Computed properties of TiSnPtSe6 (R3)

TiSnPtSe6 was built from TiSnPtS6 (R3; itself made from SnS2 by substitution) by replacing S by Se.

We optimised the atoms and lattice with plane-wave r2SCAN+D3(BJ) in VASP, keeping the symmetry. We then ran the hybrid HSE06+D3(BJ) (VASP) and TASK (VASP) on the result. For comparison we relaxed it with rev-vdW-DF2 (VASP).

Computing times, on virtual CPUs of a shared Intel Xeon server
Method | k-points | One run
r2SCAN+D3(BJ) (VASP) | 6×6×6 | not given
r2SCAN+D3(BJ) (GPAW) | 6×6×6 | 3.4 min on 8 CPUs
rev-vdW-DF2 (VASP) | 6×6×6 | not given
r2SCAN (VASP) | 6×6×6 | not given
TASK (VASP) | 6×6×6 | not given
HSE06+D3(BJ) (VASP) | 3×3×3 | not given
PBEsol+DMFT (w2dynamics) | 6×6×6 | not given
One run is the wall time to compute the 9-atom cell from scratch, at fixed geometry with those k-points, plus any analysis of its bands, orbitals and charges, which differs between methods. DMFT's k-points and times are for primitive cells, which can have fewer atoms, and one run covers its bands and all the iterations of its loop.

Spin-orbit coupling is left out of the properties listed below, though the crystal holds Pt. TASK is a meta-GGA for band gaps, whose exchange depends strongly on the kinetic energy density, with LDA correlation. The density of states is a broadened average over interpolated bands, and can be 20% or more from the value at the Fermi level itself.

The crystal is trigonal, R3 (No. 146, hexagonal axes), with a = 6.401 Å, c = 18.069 Å. Its sites are Se 9b (0.3288, 0.0219, 0.2512), 9b (0.3264, 0.3438, 0.0819); Ti 3a (0, 0, 0.0062); Sn 3a (0, 0, 0.6613); Pt 3a (0, 0, 0.3331).

Property | Method and value
Band gap (eV) | r2SCAN+D3(BJ) gives 0.30, HSE06+D3(BJ) gives 0.78, rev-vdW-DF2 gives 0.00, TASK gives 0.56
Formation energy (eV/atom) | r2SCAN+D3(BJ) gives −0.666, rev-vdW-DF2 gives −0.554
Volume per atom (Å³) | r2SCAN+D3(BJ) gives 23.74, rev-vdW-DF2 gives 23.60
Density of states at E_F (states/eV per atom) | rev-vdW-DF2 gives 0.30

In r2SCAN+D3(BJ) the gap is indirect; the valence edge is mainly Se p; the conduction edge is mainly Ti d. Dynamical mean-field theory (PBEsol+DMFT in w2dynamics; U = 3.7 eV and J = 0.57 eV on Ti d; a static U of 3 eV on Se p) describes the paramagnet at 600 K. Such results depend on U and J, and a gap is typically 0.6 eV off. The paramagnet is an insulator, whose states are 4% Ti d just below the gap and 67% just above. It has a gap of about 0.2 eV and no large unscreened d moment.